Crystal record: PdNiTl (Pnma)

The starting structure is that of Pd2Tl (Pnma), with the Pd on one of its sites replaced by Ni.

VASP relaxed the atoms and the lattice in PBE, with PBE PAW potentials (Ni_pv, Pd, Tl_d), a 520 eV cutoff, Gaussian smearing of 0.1 eV and 5×7×3 k-points along the computed cell's own vectors. The spins are collinear and spin–orbit coupling is left out, so no moment has an orbital part. An atom's moment is the part within a sphere round it, so the atoms' moments needn't add up to the cell's.

Computing times, on virtual CPUs of a shared Intel Xeon server
Method | k-points | Work | Runs | Total CPU time
PBE (VASP) | 5×7×3 | 1 cell of 12 atoms, relaxed | 9 | 5.9 h
A total includes any relaxation, mostly from another method's geometry, and further runs for band edges, spin states, other properties or references, whose cells and meshes can differ.

The PBE formation energy is against the pure elements, each relaxed by the same method, and has no fitted corrections. In a test on known compounds, such values lay typically 0.05 eV per atom from measured enthalpies, and over 0.18 in one case of ten.

The crystal is orthorhombic (Pnma). Its 12-atom cell in POSCAR format:
PdNiTl
1.0
5.7501 0 0
0 3.9752 0
0 0 8.5845
Ni Pd Tl
4 4 4
Direct
0.9051 0.25 0.2561
0.4051 0.25 0.2439
0.0949 0.75 0.7439
0.5949 0.75 0.7561
0.8583 0.25 0.921
0.3583 0.25 0.579
0.1417 0.75 0.079
0.6417 0.75 0.421
0.8442 0.25 0.6027
0.3442 0.25 0.8973
0.1558 0.75 0.3973
0.6558 0.75 0.1027

Spin moments in μB, in the same order of atoms:
PBE: 0.00 0.00 0.00 0.00 0.00 0.00 0.00 0.00 0.00 0.00 0.00 0.00

Net spin moment of the 12-atom cell: PBE gives 0.00 μB
Formation energy: PBE gives 0.079 eV/atom
Volume: PBE gives 16.35 Å³ per atom

In PBE the state given has no atom with a moment of 0.1 μB or more, and no gap or one of under 0.1 eV. Its spins started with sizes of 1.5 μB on Ni. The crystal was first relaxed from a start with parallel spins, and two other patterns of signs were then tried at that geometry. Both ended with much the same moments as the first. An order that wasn't tried may lie lower. The relaxation kept the symmetry of the atoms and their starting spins. Any distortions of under 0.02 Å were then averaged out.

As the formation energy is positive, the crystal is unstable against its elements in this method.